Computed properties of Ti6Mn3TlIn2 (Cmmm)

This crystal was derived from Ti2MnIn (P4/mmm) by replacing 33.3% of the In by Tl in an ordered pattern.

Our DFT code relaxed the cell in r2SCAN, with our DFT code's soft PAW datasets, plane waves to 500 eV, Gaussian smearing of 0.1 eV. A copy was also relaxed with the hybrid HSE06 (our DFT code), PBEsol (our DFT code) and the machine-learned potential MACE-MPA-0.

Computing times, on virtual CPUs of a shared AMD EPYC server
Method | k-points | One run
r2SCAN (our DFT code) | 7×7×5 | 1.7 min on 1 CPU
r2SCAN (VASP) | 7×7×5 | not given
PBEsol (our DFT code) | 7×7×5 | 59 s on 1 CPU
rSCAN (VASP) | 7×7×5 | not given
HSE06 (our DFT code) | 7×7×5 | 55 s on 8 CPUs
MACE-MPA-0 | n/a | under 1 s on 1 CPU
One run is the wall time to compute the 12-atom cell from scratch, at fixed geometry with those k-points, plus any analysis of its bands, orbitals and charges, which differs between methods.

The properties listed below are for a state with no moment on Mn. The formation energy's elemental references include antiferromagnetic fcc Mn. HSE06 tends to make a metal's bands too wide and its moments too large, so a GGA is often nearer to measurement. The density of states is a broadened average over interpolated bands, and can be 20% or more from the value at the Fermi level itself.

Property | r2SCAN | HSE06 | PBEsol | MACE-MPA-0
Formation energy (eV/atom) | −0.147 | 0.137 | −0.239 | −0.191
Volume per atom (Å³) | 16.03 | 15.88 | 15.74 | 16.32
Bulk modulus (GPa) | n/a | n/a | 131 | 96
Density of states within 0.4 eV of E_F (states/eV per atom) | 0.53 | 0.35 | 0.63 | n/a
Shear modulus (GPa) | n/a | n/a | 54 | 29
Debye temperature from elasticity (K) | n/a | n/a | 349 | 261

It has no band gap in r2SCAN, and the states at the Fermi level are mainly Ti d. It has none in HSE06 either.

At 0 K, r2SCAN finds no imaginary vibration at the zone centre.

data_Ti6Mn3TlIn2
_symmetry_space_group_name_H-M 'Cmmm'
_symmetry_Int_Tables_number 65
_cell_length_a 4.347
_cell_length_b 13.038
_cell_length_c 6.788
_cell_angle_alpha 90
_cell_angle_beta 90
_cell_angle_gamma 90
loop_
_atom_site_label
_atom_site_fract_x
_atom_site_fract_y
_atom_site_fract_z
Ti1 0 0 0.2041
Ti2 0 0.3335 0.2032
Mn1 0 0.5 0
Mn2 0 0.1665 0
Tl1 0 0.5 0.5
In1 0 0.1688 0.5